Relaxed structures: RhO2

Biaxial strain was applied to a sheet of RhO2 in its plane. Positive strain is tensile. Only the atoms relaxed in the strained cells.

A sheet of RhO2, -2% biaxial strain in its plane, relaxed in PBEsol (VASP):
3
Lattice="2.9839 0 0 -1.4919 2.5841 0 0 0 14.8808" pbc="T T F"
O 1.492 0.861 6.486
Rh 0 1.723 7.44
O 0 0 8.394

A sheet of RhO2, -1% biaxial strain in its plane, relaxed in PBEsol (VASP):
3
Lattice="3.0143 0 0 -1.5072 2.6105 0 0 0 14.8808" pbc="T T F"
O 1.507 0.87 6.505
Rh 0 1.74 7.44
O 0 0 8.376

A sheet of RhO2, +1% biaxial strain in its plane, relaxed in PBEsol (VASP):
3
Lattice="3.0752 0 0 -1.5376 2.6632 0 0 0 14.8808" pbc="T T F"
O 1.538 0.888 6.54
Rh 0 1.775 7.44
O 0 0 8.341

A sheet of RhO2, +2% biaxial strain in its plane, relaxed in PBEsol (VASP):
3
Lattice="3.1057 0 0 -1.5528 2.6896 0 0 0 14.8808" pbc="T T F"
O 1.553 0.897 6.558
Rh 0 1.793 7.44
O 0 0 8.323
